Hexagonal BaNi from first principles

This crystal was built from BaPt (P63/mmc) by replacing Pt by Ni.

How was it computed?
Structure relaxed by r2SCAN in a DFT program. Relaxed separately: the hybrid HSE06, PBEsol and the machine-learned potential MACE-MPA-0.

Computing times, on virtual CPUs of a shared Intel Xeon server
Method | k-points | One run
r2SCAN | 9×9×7 | 44 s on 1 CPU
PBEsol | 9×9×7 | 38 s on 1 CPU
r2SCAN+rVV10 | 9×9×7 | 31 s on 1 CPU
HSE06 | 9×9×7 | 60 s on 6 CPUs
HSE03 | 9×9×7 | 51 s on 6 CPUs
MACE-MPA-0 | n/a | under 1 s on 1 CPU
PBEsol+DMFT (w2dynamics) | 10×10×10 | not given
One run is the wall time to compute the 4-atom cell from scratch, at fixed geometry with those k-points, plus any analysis of its bands, orbitals and charges, which differs between methods. DMFT's k-points and times are for primitive cells, which can have fewer atoms, and one run covers its bands and all the iterations of its loop.

The properties listed below are for a state with no moment on Ni. The Fermi velocity is from interpolated bands, which at times puts it 10 to 20% too low. HSE06 tends to make a metal's bands too wide and its moments too large, so a GGA is often nearer to measurement. The density of states is a broadened average over interpolated bands, and can be 20% or more from the value at the Fermi level itself.

Where are the atoms?
The crystal is hexagonal (P63/mmc). Its primitive cell in extended XYZ format, in Å:
4
Lattice="5.1612 0 0 -2.5806 4.4697 0 0 0 4.7003" pbc="T T T"
Ba 0 2.98 1.175
Ba 2.581 1.49 3.525
Ni 0 0 0
Ni 0 0 2.35

What does the calculation predict?
Property | r2SCAN | HSE06 | PBEsol | MACE-MPA-0
Formation energy (eV/atom) | 0.066 | 0.070 | 0.031 | 0.053
Volume per atom (Å³) | 27.11 | 27.39 | 25.75 | 28.59
Bulk modulus (GPa) | n/a | 34 | 42 | 33
Density of states at E_F (states/eV per atom) | 0.76 | 0.32 | 0.78 | n/a
Shear modulus (GPa) | n/a | 13 | 15 | 14
Debye temperature from elasticity (K) | n/a | 164 | 172 | 168
Highest phonon at Γ (cm⁻¹) | 265 | 208 | 270 | 212
Mean Fermi velocity (10⁵ m/s) | 2.4 | 4.1 | 2.3 | n/a

It has no band gap in r2SCAN, and the states at the Fermi level are mainly Ni d. It has none in HSE06 or HSE03 either. With 12×12×9 k-points in place of 9×9×7, r2SCAN gives a mean Fermi velocity of 2.7 × 10⁵ m/s. Dynamical mean-field theory (PBEsol+DMFT in w2dynamics; U = 8.5 eV and J = 0.93 eV on Ni d) describes the paramagnet at 600 K. Such results depend on U and J. The paramagnet is a Fermi liquid. It has a mass enhancement of 1.4 and no large unscreened d moment.

What is known of its stability?
At 0 K, r2SCAN finds no imaginary vibration at the zone centre. In r2SCAN it is unstable against its elements.